Relaxed structures: Tl2Cu2ZrS4

In Tl2Cu2ZrS4, one S atom in 12 (3-fold site) was replaced by P, Se or Sb. All runs used one cell of 27 atoms, in which the atoms and the lattice relaxed.

Tl2Cu2ZrS4 (P-1), relaxed in r2SCAN (our DFT code):
{"group": "P-1", "cell": {"a": 3.781, "b": 7.182, "c": 7.694, "alpha": 107.93, "beta": 90.01, "gamma": 105.26}, "sites": [["Cu", "2i", 0.3204, 0.6408, 0.0152], ["S", "2i", 0.195, 0.3899, 0.1719], ["S", "2i", 0.4819, 0.9636, 0.2201], ["Tl", "2i", 0.1406, 0.281, 0.5709], ["Zr", "1a", 0, 0, 0]]}

Tl2Cu2ZrS4 (P-1), relaxed in PBEsol (our DFT code):
{"group": "P-1", "cell": {"a": 3.717, "b": 7.064, "c": 7.565, "alpha": 72.33, "beta": 89.99, "gamma": 74.74}, "sites": [["Cu", "2i", 0.3216, 0.3567, 0.0159], ["S", "2i", 0.1958, 0.6082, 0.1759], ["S", "2i", 0.4827, 0.0343, 0.2253], ["Tl", "2i", 0.1389, 0.7224, 0.5684], ["Zr", "1a", 0, 0, 0]]}

Tl2Cu2ZrS4 (P-1), relaxed in BEEF-vdW (VASP):
{"group": "P-1", "cell": {"a": 3.827, "b": 7.273, "c": 7.8, "alpha": 107.9, "beta": 90.01, "gamma": 105.25}, "sites": [["Cu", "2i", 0.3219, 0.6429, 0.0153], ["S", "2i", 0.1931, 0.3867, 0.1717], ["S", "2i", 0.4836, 0.9671, 0.2184], ["Tl", "2i", 0.1403, 0.2806, 0.5713], ["Zr", "1a", 0, 0, 0]]}

Tl2Cu2ZrS4 (P-1), relaxed in HSE06 (our DFT code):
{"group": "P-1", "cell": {"a": 3.8, "b": 7.214, "c": 7.723, "alpha": 71.82, "beta": 89.99, "gamma": 74.73}, "sites": [["Cu", "2i", 0.3205, 0.359, 0.0152], ["S", "2i", 0.1937, 0.6125, 0.1724], ["S", "2i", 0.4839, 0.0321, 0.2183], ["Tl", "2i", 0.1415, 0.7175, 0.5781], ["Zr", "1a", 0, 0, 0]]}

P substituting for S (3-fold site) in Tl2Cu2ZrS4 (P-1), 1 in 12, relaxed in r2SCAN (our DFT code):
27
Lattice="-2.3967 -3.743 7.3144 4.5576 1.8717 7.3748 -6.9619 5.6239 -0.0579" pbc="T T T"
S -0.826 1.85 1.602
Tl -2.915 3.772 3.126
Tl -2.975 0.004 3.18
Tl 0.587 0 4.179
S -1.581 -1.86 5.712
S -1.594 1.876 5.719
S -1.589 5.615 5.719
S -4.711 0.015 6.041
S 2.261 1.865 6.117
S -4.706 3.748 6.062
Cu -6.815 0.033 7.179
Cu 0.136 1.876 7.25
Cu -6.818 3.727 7.184
Zr -2.468 0.055 7.359
Zr -2.463 3.699 7.361
Cu 2.007 3.75 7.438
Cu 2.014 -0.003 7.466
Cu -4.873 1.876 7.46
S -7.082 1.879 8.529
S -0.109 -0.006 8.573
S -0.104 3.758 8.571
S -3.214 5.647 8.932
P -3.205 1.875 9.041
Tl -5.32 3.727 10.431
Tl -1.826 0.012 11.357
Tl -1.843 3.74 11.351
Zr -4.785 3.749 14.586

P substituting for S (3-fold site) in Tl2Cu2ZrS4 (P-1), 1 in 12, relaxed in PBEsol (our DFT code):
27
Lattice="-2.3496 -3.6742 7.2049 4.487 1.8433 7.2737 -6.839 5.5204 -0.0617" pbc="T T T"
S -0.801 1.818 1.621
Tl -2.852 3.704 3.086
Tl -2.913 0.004 3.161
Tl 0.576 0.003 4.1
S -1.556 -1.822 5.587
S -1.565 1.847 5.588
S -4.63 0.015 5.926
S -4.62 3.682 5.945
S 2.221 1.835 6.002
Cu -6.714 0.024 7.06
Cu 0.116 1.844 7.122
Cu -6.714 3.668 7.06
Zr -2.403 0.045 7.239
Zr -2.397 3.646 7.246
Cu 2.01 0.004 7.376
Cu -4.779 1.845 7.353
Cu 2.006 3.684 7.354
S -6.948 1.847 8.427
S -0.094 0.002 8.479
S -0.088 3.688 8.481
S -3.14 5.549 8.845
P -3.129 1.842 8.943
Tl -5.206 3.663 10.279
Tl -1.79 0.018 11.182
Tl -1.806 3.675 11.185
S -3.91 1.837 12.807
Zr -4.697 3.687 14.381

P substituting for S (3-fold site) in Tl2Cu2ZrS4 (P-1), 1 in 12, relaxed in BEEF-vdW (VASP):
27
Lattice="-2.4253 -3.7882 7.4133 4.6175 1.895 7.4766 -7.0506 5.6928 -0.06" pbc="T T T"
S -0.807 1.874 1.61
Tl -3.009 0.002 3.215
Tl -2.951 3.813 3.164
Tl 0.588 0.003 4.231
S -1.626 -1.886 5.8
S -1.644 1.9 5.808
S -1.633 5.686 5.807
S -4.75 0.019 6.125
S -4.743 3.793 6.144
S 2.312 1.889 6.202
Cu -6.916 0.04 7.275
Cu -6.917 3.766 7.278
Cu 0.117 1.899 7.351
Zr -2.505 0.062 7.462
Zr -2.5 3.74 7.464
Cu 2.049 3.797 7.541
Cu 2.056 -0.004 7.569
Cu -4.91 1.902 7.57
S -7.195 1.902 8.648
S -0.128 -0.009 8.685
S -0.124 3.807 8.685
S -3.224 5.716 9.038
P -3.207 1.899 9.151
Tl -5.384 3.777 10.571
Tl -1.845 0.006 11.523
Tl -1.86 3.796 11.515
Zr -4.839 3.795 14.773

P substituting for S (3-fold site) in Tl2Cu2ZrS4 (P-1), 1 in 12, relaxed in HSE06 (our DFT code):
27
Lattice="-2.4318 -3.7668 7.2996 4.5549 1.8819 7.3363 -6.989 5.6517 -0.0374" pbc="T T T"
S -0.796 1.864 1.601
Tl -2.982 0.004 3.144
Tl -2.924 3.802 3.071
Tl 0.576 -0.004 4.215
S -1.648 -1.878 5.708
S -1.656 1.881 5.713
S -1.654 5.645 5.712
S -4.736 0.015 6.036
S 2.266 1.878 6.091
S -4.729 3.758 6.057
Cu -6.874 0.024 7.175
Cu 0.112 1.885 7.226
Cu -6.873 3.743 7.18
Zr -2.493 0.046 7.34
Zr -2.484 3.721 7.34
Cu 2.002 -0.006 7.438
Cu -4.917 1.88 7.446
Cu 1.997 3.775 7.414
S -7.158 1.883 8.537
S -0.154 -0.009 8.557
S -0.149 3.777 8.555
S -3.218 5.67 8.91
P -3.208 1.882 9.023
Tl -5.363 3.734 10.364
Tl -1.879 0.017 11.338
Tl -1.898 3.751 11.328
Zr -4.85 3.763 14.561

Se substituting for S (3-fold site) in Tl2Cu2ZrS4 (P-1), 1 in 12, relaxed in r2SCAN (our DFT code):
27
Lattice="-2.4579 -3.7981 7.3231 4.4818 1.898 7.3201 -6.9394 5.6958 0.0019" pbc="T T T"
Zr -0.007 -0.002 0.012
Tl -3.007 0.001 3.118
Tl -3.039 3.775 3.138
Tl 0.553 0.003 4.194
Tl -6.37 1.918 4.194
S -1.658 -1.911 5.709
S -1.678 1.897 5.722
S -1.66 5.708 5.708
S -4.734 -0.003 6.062
S 2.202 1.887 6.075
S -4.734 3.808 6.082
Cu -6.865 -0.005 7.207
Cu 0.068 1.895 7.202
Cu -6.867 3.801 7.215
Zr -2.439 -0.037 7.291
Zr -2.437 3.836 7.293
Cu 1.959 0 7.448
Cu -5.027 1.896 7.391
Cu 1.958 3.797 7.419
S -0.173 0.001 8.562
S -7.12 1.897 8.572
S -0.165 3.795 8.554
S -3.249 -1.905 8.92
S -3.237 5.703 8.931
Se -3.262 1.898 9.062
Tl -5.497 3.817 10.464
Tl -1.899 -0.024 11.523

Se substituting for S (3-fold site) in Tl2Cu2ZrS4 (P-1), 1 in 12, relaxed in PBEsol (our DFT code):
27
Lattice="-2.396 -3.7332 7.2031 4.4282 1.8654 7.2199 -6.8241 5.5984 -0.0181" pbc="T T T"
Zr -0.003 -0.002 0.01
S -0.774 1.862 1.608
Tl -2.93 0 3.079
Tl -2.965 3.703 3.103
Tl 0.536 0.004 4.106
Tl -6.266 1.89 4.098
S -1.614 -1.88 5.578
S -1.636 1.864 5.586
S -4.642 -0.004 5.924
S -4.642 3.747 5.945
S 2.181 1.852 5.96
Cu -6.746 -0.003 7.07
Cu 0.07 1.862 7.083
Cu -6.749 3.735 7.08
Zr -2.381 -0.035 7.171
Zr -2.376 3.769 7.172
Cu 1.963 0 7.349
Cu -4.899 1.865 7.266
Cu 1.962 3.731 7.315
S -6.97 1.864 8.45
S -0.138 3.729 8.449
S -0.146 0.003 8.458
S -3.154 5.603 8.823
Se -3.179 1.866 8.951
Tl -5.362 3.76 10.307
Tl -1.849 -0.03 11.328
S -4.012 1.879 12.777

Se substituting for S (3-fold site) in Tl2Cu2ZrS4 (P-1), 1 in 12, relaxed in BEEF-vdW (VASP):
27
Lattice="-2.4877 -3.8447 7.423 4.5406 1.9228 7.4222 -7.0283 5.7677 0.0013" pbc="T T T"
Zr -0.011 -0.001 0.017
Tl -3.042 0.002 3.163
Tl -3.069 3.827 3.175
Tl 0.558 0.003 4.254
Tl -6.454 1.944 4.255
S -1.707 -1.934 5.799
S -1.73 1.922 5.814
S -1.708 5.783 5.8
S -4.771 -0.003 6.145
S 2.254 1.91 6.159
S -4.77 3.856 6.168
Cu -6.968 -0.003 7.309
Cu 0.051 1.92 7.3
Cu -6.969 3.853 7.314
Zr -2.465 -0.04 7.387
Zr -2.463 3.892 7.389
Cu 1.999 -0.002 7.549
Cu -5.075 1.918 7.492
Cu 2 3.842 7.517
S -0.195 0.003 8.678
S -7.233 1.924 8.687
S -0.187 3.844 8.67
S -3.262 -1.929 9.03
S -3.249 5.777 9.042
Se -3.273 1.923 9.181
Tl -5.556 3.864 10.604
Tl -1.925 -0.023 11.685

Se substituting for S (3-fold site) in Tl2Cu2ZrS4 (P-1), 1 in 12, relaxed in HSE06 (our DFT code):
27
Lattice="-2.4881 -3.8161 7.3523 4.4827 1.9087 7.3319 -6.9706 5.7245 0.021" pbc="T T T"
Zr -0.009 -0.002 0.013
Tl -3.048 3.802 3.091
Tl 0.54 0.003 4.272
Tl -6.42 1.924 4.275
S -1.717 -1.919 5.747
S -1.719 5.738 5.746
S -1.738 1.908 5.763
S -4.757 0 6.093
S 2.213 1.9 6.084
S -4.755 3.825 6.113
Cu -6.917 -0.003 7.248
Cu 0.047 1.906 7.226
Zr -2.47 -0.039 7.32
Cu -6.918 3.822 7.257
Zr -2.467 3.859 7.322
Cu -5.059 1.907 7.44
Cu 1.948 3.817 7.438
Cu 1.948 0.001 7.463
S -0.213 0.002 8.592
S -7.191 1.907 8.619
S -0.207 3.816 8.585
S -3.252 -1.915 8.942
S -3.241 5.733 8.953
Se -3.262 1.908 9.092
Tl 1.462 1.91 10.408
Tl -5.537 3.83 10.446
Tl -1.948 -0.018 11.618

Sb substituting for S (3-fold site) in Tl2Cu2ZrS4 (P-1), 1 in 12, spin-polarized, relaxed in r2SCAN (our DFT code):
27
Lattice="-2.3975 -3.8186 7.4219 4.542 1.899 7.4714 -6.916 5.6892 -0.0672" pbc="T T T"
S -0.82 1.87 1.576
Tl -2.978 0.003 3.122
Tl -3.04 3.734 3.179
Tl -6.251 1.972 4.086
Tl 0.612 -0.005 4.278
S -1.574 -1.949 5.791
S -1.629 1.877 5.796
S -4.691 -0.015 6.109
S 2.271 1.852 6.216
S -4.668 3.808 6.209
Zr -2.401 -0.081 7.341
Cu -6.785 -0.024 7.268
Cu 0.124 1.877 7.276
Cu -6.796 3.78 7.281
Zr -2.352 3.846 7.359
Zr -2.372 7.571 7.412
Cu -4.896 1.864 7.474
Cu 2.033 3.794 7.492
Cu 2.02 0.011 7.615
S -0.145 0.005 8.646
S -7.026 1.876 8.62
S -0.089 3.772 8.619
S -3.155 5.727 9.04
Sb -3.202 1.877 9.435
Tl -5.418 3.863 10.595
Tl -1.75 -0.101 11.608
S -3.966 1.891 13.229

Sb substituting for S (3-fold site) in Tl2Cu2ZrS4 (P-1), 1 in 12, spin-polarized, relaxed in PBEsol (our DFT code):
27
Lattice="-2.3261 -3.7309 7.2988 4.4905 1.8629 7.3785 -6.8042 5.5788 -0.0861" pbc="T T T"
Zr -6.797 5.569 -0.082
S -0.806 1.841 1.591
Tl -2.916 0.002 3.111
Tl -2.979 3.626 3.155
Tl -6.133 1.945 4.013
Tl 0.597 0.007 4.143
S -1.577 1.853 5.644
S -1.517 -1.899 5.654
S -4.591 -0.007 5.973
S 2.254 1.808 6.106
S -4.572 3.754 6.055
Cu -6.66 -0.009 7.142
Cu -6.674 3.714 7.143
Zr -2.324 -0.062 7.217
Cu 0.12 1.842 7.15
Zr -2.291 3.779 7.236
Cu -4.772 1.849 7.331
Cu 2.035 3.709 7.404
Cu 2.029 0.009 7.532
S -0.114 0.016 8.546
S -6.873 1.853 8.506
S -0.067 3.689 8.526
S -3.07 5.609 8.942
Sb -3.126 1.847 9.316
Tl -5.282 3.832 10.451
Tl -1.672 -0.095 11.441
S -3.835 1.874 12.977

Sb substituting for S (3-fold site) in Tl2Cu2ZrS4 (P-1), 1 in 12, spin-polarized, relaxed in BEEF-vdW (VASP):
27
Lattice="-2.4214 -3.8643 7.529 4.5966 1.9237 7.5832 -6.9998 5.7659 -0.0684" pbc="T T T"
Tl -3.067 3.789 3.215
Tl -6.329 2.01 4.163
Tl 0.615 -0.002 4.324
S -1.619 -1.976 5.885
S -1.681 1.907 5.894
S -1.613 5.794 5.904
S -4.726 -0.011 6.2
S 2.318 1.874 6.316
S -4.706 3.866 6.307
Zr -2.424 -0.092 7.432
Cu -6.877 -0.012 7.378
Cu 0.107 1.912 7.383
Cu -6.892 3.834 7.387
Zr -2.375 3.907 7.45
Zr -2.413 7.667 7.529
Cu -4.923 1.894 7.59
Cu 2.073 3.844 7.606
Cu 2.057 0.013 7.738
S -7.127 1.909 8.746
S -0.116 3.826 8.746
S -0.173 0.011 8.768
S -3.222 -1.969 9.115
S -3.162 5.803 9.163
Sb -3.185 1.905 9.561
Tl -5.472 3.907 10.735
Tl 1.58 1.924 10.754
Tl -1.772 -0.113 11.792
